Relaxed structures: ZnSnSb2

In ZnSnSb2, a fraction x of the Zn atoms was replaced by Cd. Every composition used one cell of 8 atoms with 2 of these sites, and the atoms and the lattice relaxed.

ZnCdSn2Sb4 (I-4), relaxed in WC (GPAW):
{"group": "I-4", "cell": {"a": 6.37, "c": 12.758}, "sites": [["Cd", "2a", 0, 0, 0], ["Sb", "8g", 0.2336, 0.7393, 0.1293], ["Sn", "2b", 0, 0, 0.5], ["Sn", "2d", 0, 0.5, 0.75], ["Zn", "2c", 0, 0.5, 0.25]]}

ZnCdSn2Sb4 (I-4), relaxed in LDA (CP2K):
{"group": "I-4", "cell": {"a": 6.326, "c": 12.638}, "sites": [["Cd", "2a", 0, 0, 0], ["Sb", "8g", 0.2355, 0.739, 0.1293], ["Sn", "2b", 0, 0, 0.5], ["Sn", "2d", 0, 0.5, 0.75], ["Zn", "2c", 0, 0.5, 0.25]]}

CdSnSb2 (I-42d), relaxed in WC (GPAW):
{"group": "I-42d", "cell": {"a": 6.497, "c": 12.871}, "sites": [["Cd", "4a", 0, 0, 0], ["Sb", "8d", 0.2455, 0.75, 0.125], ["Sn", "4b", 0, 0, 0.5]]}

CdSnSb2 (I-42d), relaxed in LDA (CP2K):
{"group": "I-42d", "cell": {"a": 6.454, "c": 12.753}, "sites": [["Cd", "4a", 0, 0, 0], ["Sb", "8d", 0.2476, 0.75, 0.125], ["Sn", "4b", 0, 0, 0.5]]}
